Hf3ZrTa4N4 (I4mm)

Hf3ZrTa4N4 was derived from ZrTaN (P4/nmm) by replacing 75% of the Zr by Hf in an ordered pattern.

How was it computed?
The geometry is from r2SCAN (500 eV cutoff) under symmetry constraints. Values from PBEsol and the machine-learned potential PET-OMat-S follow a separate relaxation.

Computing times, on virtual CPUs of a shared AMD EPYC server
Method | k-points | One run
r2SCAN | 7×7×7 | 1.9 min on 1 CPU
PBEsol | 7×7×7 | 76 s on 1 CPU
r2SCAN+SOC | 7×7×7 | 2.1 min on 2 CPUs
PET-OMat-S | n/a | under 1 s on 1 CPU
One run is the wall time to compute the 12-atom cell from scratch, at fixed geometry with those k-points, plus any analysis of its bands, orbitals and charges, which differs between methods.

The density of states is a broadened average over interpolated bands, and can be 20% or more from the value at the Fermi level itself.

Where are the atoms?
The crystal is tetragonal (I4mm). Its primitive cell in extended XYZ format, in Å:
12
Lattice="-3.3149 3.3149 0 -3.3149 -3.3149 0 3.3149 0 7.7467" pbc="T T T"
N 1.657 0 6.693
N -1.657 0 6.693
N -3.315 -1.657 1.048
N -3.315 1.657 1.079
Hf -4.972 0 1.125
Hf -1.657 0 1.125
Hf 0 -1.657 6.612
Zr 0 1.657 6.612
Ta 1.657 0 4.556
Ta -1.657 0 4.556
Ta -3.315 -1.657 3.186
Ta -3.315 1.657 3.197

What does the calculation predict?
Formation energy (eV/atom): r2SCAN gives −1.239, PBEsol gives −1.222, PET-OMat-S gives −1.169
Volume per atom (Å³): r2SCAN gives 14.19, PBEsol gives 13.93, PET-OMat-S gives 14.28
Bulk modulus (GPa): PBEsol gives 237, PET-OMat-S gives 212
Density of states within 0.4 eV of E_F (states/eV per atom): r2SCAN gives 0.43, PBEsol gives 0.45
Shear modulus (GPa): PBEsol gives 110, PET-OMat-S gives 104
Debye temperature from elasticity (K): PBEsol gives 388, PET-OMat-S gives 377

It has no band gap in r2SCAN, and the states at the Fermi level are mainly Ta d and Hf d.

What is known of its stability?
At 0 K, r2SCAN finds no imaginary vibration at the zone centre.